Relaxed structures: CaGeN2

In CaGeN2, one Ge atom in 8 was replaced by B, Ga or Sb. All runs used one cell of 32 atoms, in which the atoms and the lattice relaxed.

B substituting for Ge in CaGeN2 (I-42d), 1 in 8, spin-polarized, relaxed in PBEsol (Quantum ESPRESSO):
{"group": "I-4", "cell": {"a": 7.533, "c": 14.3}, "sites": [["B", "2c", 0, 0.5, 0.25], ["Ca", "4e", 0, 0, 0.272], ["Ca", "4f", 0, 0.5, 0.5249], ["Ca", "8g", 0.2229, 0.7426, 0.1356], ["Ge", "2a", 0, 0, 0], ["Ge", "2b", 0, 0, 0.5], ["Ge", "2d", 0, 0.5, 0.75], ["Ge", "8g", 0.2412, 0.255, 0.129], ["N", "8g", 0.0324, 0.1989, 0.5763], ["N", "8g", 0.0356, 0.7162, 0.8129], ["N", "8g", 0.0432, 0.6865, 0.3004], ["N", "8g", 0.0439, 0.2216, 0.0539]]}

Ga substituting for Ge in CaGeN2 (I-42d), 1 in 8, relaxed in PBEsol (Quantum ESPRESSO):
{"group": "I-4", "cell": {"a": 7.702, "c": 14.016}, "sites": [["Ca", "4e", 0, 0, 0.2384], ["Ca", "4f", 0, 0.5, 0.502], ["Ca", "8g", 0.242, 0.2491, 0.3718], ["Ga", "2c", 0, 0.5, 0.25], ["Ge", "2a", 0, 0, 0], ["Ge", "2b", 0, 0, 0.5], ["Ge", "2d", 0, 0.5, 0.75], ["Ge", "8g", 0.2478, 0.2505, 0.6249], ["N", "8g", 0.0351, 0.7078, 0.8156], ["N", "8g", 0.0369, 0.2102, 0.0651], ["N", "8g", 0.0385, 0.2138, 0.5593], ["N", "8g", 0.0432, 0.723, 0.3098]]}

Sb substituting for Ge in CaGeN2 (I-42d), 1 in 8, spin-polarized, relaxed in PBEsol (Quantum ESPRESSO):
{"group": "I-4", "cell": {"a": 7.686, "c": 14.606}, "sites": [["Ca", "4e", 0, 0, 0.2279], ["Ca", "4f", 0, 0.5, 0.0158], ["Ca", "8g", 0.2322, 0.7523, 0.6163], ["Ge", "2a", 0, 0, 0], ["Ge", "2b", 0, 0, 0.5], ["Ge", "2d", 0, 0.5, 0.75], ["Ge", "8g", 0.2405, 0.2561, 0.6216], ["N", "8g", 0.035, 0.7051, 0.8157], ["N", "8g", 0.0364, 0.2054, 0.0685], ["N", "8g", 0.0402, 0.7395, 0.319], ["N", "8g", 0.0465, 0.2233, 0.5472], ["Sb", "2c", 0, 0.5, 0.25]]}
